Computed properties of Sr2Na2NiO2Se2 (I4/mmm)

Sr2Na2NiO2Se2 was modelled from Sr2Ag2NiO2Se2 (I4/mmm) by replacing Ag by Na.

The geometry is from PBEsol (420 eV cutoff) under symmetry constraints. Values from the machine-learned potential PET-OMat-S and r2SCAN follow a separate relaxation.

Computing times, on virtual CPUs of a shared AMD EPYC server
Method | k-points | One run
PBEsol | 8×8×8 | 83 s on 1 CPU
r2SCAN | 8×8×8 | 83 s on 1 CPU
PET-OMat-S | n/a | under 1 s on 1 CPU
PBEsol+DMFT (w2dynamics) | 10×10×10 | not given
One run is the wall time to compute the 9-atom cell from scratch, at fixed geometry with those k-points, plus any analysis of its bands, orbitals and charges, which differs between methods. DMFT's k-points and times are for primitive cells, which can have fewer atoms, and one run covers its bands and all the iterations of its loop.

The density of states is a broadened average over interpolated bands, and can be 20% or more from the value at the Fermi level itself. Bulk Sr2Na2NiO2Se2 was computed with parallel spins. At its relaxed geometry under PBEsol, the lower of two antiparallel starts ends within 15 meV per magnetic atom, so the true order is left open.

data_Sr2Na2NiO2Se2
_symmetry_space_group_name_H-M 'I4/mmm'
_symmetry_Int_Tables_number 139
_cell_length_a 3.986
_cell_length_b 3.986
_cell_length_c 20.807
_cell_angle_alpha 90
_cell_angle_beta 90
_cell_angle_gamma 90
loop_
_atom_site_label
_atom_site_fract_x
_atom_site_fract_y
_atom_site_fract_z
O1 0 0.5 0
Ni1 0 0 0
Se1 0 0 0.1548
Sr1 0 0 0.4204
Na1 0 0.5 0.25

Property | PBEsol | PET-OMat-S | r2SCAN
Formation energy (eV/atom) | −1.522 | n/a | n/a
Spin moment per atom (μB) | 0.10 | n/a | 0.20
Volume per atom (Å³) | 18.37 | 19.60 | n/a
Bulk modulus (GPa) | 63 | 55 | n/a
Density of states at E_F (states/eV per atom) | 0.39 | n/a | 0.21
Shear modulus (GPa) | 34 | 33 | n/a
Debye temperature from elasticity (K) | 336 | 336 | n/a

It has no band gap in PBEsol, and the states at the Fermi level are mainly Ni d. The hybrid HSE06 in a DFT program has no result, as its electronic state failed the program's own checks. The hybrid HSEsol in a DFT program has no result, as its electronic state failed the program's own checks. Dynamical mean-field theory (PBEsol+DMFT in w2dynamics; U = 8.9 eV and J = 0.93 eV on Ni d; a static U of 8 eV on O p and 3 eV on Se p) describes the paramagnet at 600 K. Such results depend on U and J, and a gap is typically 0.6 eV off. The paramagnet is an insulator, whose states are 49% Ni d just below the gap and 21% just above. It has a gap of about 2.2 eV and unscreened d moments of up to 1.8 μB.

At 0 K, PBEsol finds no imaginary vibration at the zone centre, though r2SCAN finds it unstable, with imaginary vibration at the zone centre (down to 30i cm⁻¹).